Relaxed structures: V3Fe3Co2

Biaxial strain was applied to V3Fe3Co2 in the (001) plane. Positive strain is tensile. The atoms and the rest of the lattice relaxed, so that the only stress is the imposed one.

V3Fe3Co2 (P-4m2), spin-polarized, relaxed in LDA (our DFT code):
{"group": "P-4m2", "cell": {"a": 3.96, "c": 5.578}, "sites": [["Co", "1a", 0, 0, 0], ["Co", "1d", 0, 0, 0.5], ["Fe", "1c", 0.5, 0.5, 0.5], ["Fe", "2g", 0, 0.5, 0.7551], ["V", "1b", 0.5, 0.5, 0], ["V", "2g", 0, 0.5, 0.2598]]}

V3Fe3Co2 (P-4m2), -0.5% biaxial strain in the (001) plane, spin-polarized, relaxed in PBEsol (VASP):
{"group": "P-4m2", "cell": {"a": 3.991, "c": 5.671}, "sites": [["Co", "1a", 0, 0, 0], ["Co", "1d", 0, 0, 0.5], ["Fe", "1c", 0.5, 0.5, 0.5], ["Fe", "2g", 0, 0.5, 0.7536], ["V", "1b", 0.5, 0.5, 0], ["V", "2g", 0, 0.5, 0.2594]]}

V3Fe3Co2 (P-4m2), -0.5% biaxial strain in the (001) plane, spin-polarized, relaxed in LDA (our DFT code):
{"group": "P-4m2", "cell": {"a": 3.94, "c": 5.612}, "sites": [["Co", "1a", 0, 0, 0], ["Co", "1d", 0, 0, 0.5], ["Fe", "1c", 0.5, 0.5, 0.5], ["Fe", "2g", 0, 0.5, 0.7553], ["V", "1b", 0.5, 0.5, 0], ["V", "2g", 0, 0.5, 0.2597]]}

V3Fe3Co2 (P-4m2), +0.5% biaxial strain in the (001) plane, spin-polarized, relaxed in PBEsol (VASP):
{"group": "P-4m2", "cell": {"a": 4.031, "c": 5.612}, "sites": [["Co", "1a", 0, 0, 0], ["Co", "1d", 0, 0, 0.5], ["Fe", "1c", 0.5, 0.5, 0.5], ["Fe", "2g", 0, 0.5, 0.7536], ["V", "1b", 0.5, 0.5, 0], ["V", "2g", 0, 0.5, 0.2596]]}

V3Fe3Co2 (P-4m2), +0.5% biaxial strain in the (001) plane, spin-polarized, relaxed in LDA (our DFT code):
{"group": "P-4m2", "cell": {"a": 3.98, "c": 5.545}, "sites": [["Co", "1a", 0, 0, 0], ["Co", "1d", 0, 0, 0.5], ["Fe", "1c", 0.5, 0.5, 0.5], ["Fe", "2g", 0, 0.5, 0.755], ["V", "1b", 0.5, 0.5, 0], ["V", "2g", 0, 0.5, 0.26]]}

V3Fe3Co2 (P-4m2), +1% biaxial strain in the (001) plane, spin-polarized, relaxed in PBEsol (VASP):
{"group": "P-4m2", "cell": {"a": 4.051, "c": 5.585}, "sites": [["Co", "1a", 0, 0, 0], ["Co", "1d", 0, 0, 0.5], ["Fe", "1c", 0.5, 0.5, 0.5], ["Fe", "2g", 0, 0.5, 0.7536], ["V", "1b", 0.5, 0.5, 0], ["V", "2g", 0, 0.5, 0.2598]]}

V3Fe3Co2 (P-4m2), +1% biaxial strain in the (001) plane, spin-polarized, relaxed in LDA (our DFT code):
{"group": "P-4m2", "cell": {"a": 3.999, "c": 5.513}, "sites": [["Co", "1a", 0, 0, 0], ["Co", "1d", 0, 0, 0.5], ["Fe", "1c", 0.5, 0.5, 0.5], ["Fe", "2g", 0, 0.5, 0.755], ["V", "1b", 0.5, 0.5, 0], ["V", "2g", 0, 0.5, 0.2602]]}

V3Fe3Co2 (P-4m2), +1% biaxial strain in the (001) plane, other dimensions held, spin-polarized, relaxed in PBEsol (VASP) (doubtful):
{"group": "P-4m2", "cell": {"a": 4.051, "c": 5.641}, "sites": [["Co", "1a", 0, 0, 0], ["Co", "1d", 0, 0, 0.5], ["Fe", "1c", 0.5, 0.5, 0.5], ["Fe", "2g", 0, 0.5, 0.7535], ["V", "1b", 0.5, 0.5, 0], ["V", "2g", 0, 0.5, 0.2598]]}

V3Fe3Co2 (P-4m2), +1% biaxial strain in the (001) plane, other dimensions held, spin-polarized, relaxed in LDA (our DFT code):
{"group": "P-4m2", "cell": {"a": 3.999, "c": 5.578}, "sites": [["Co", "1a", 0, 0, 0], ["Co", "1d", 0, 0, 0.5], ["Fe", "1c", 0.5, 0.5, 0.5], ["Fe", "2g", 0, 0.5, 0.755], ["V", "1b", 0.5, 0.5, 0], ["V", "2g", 0, 0.5, 0.2603]]}
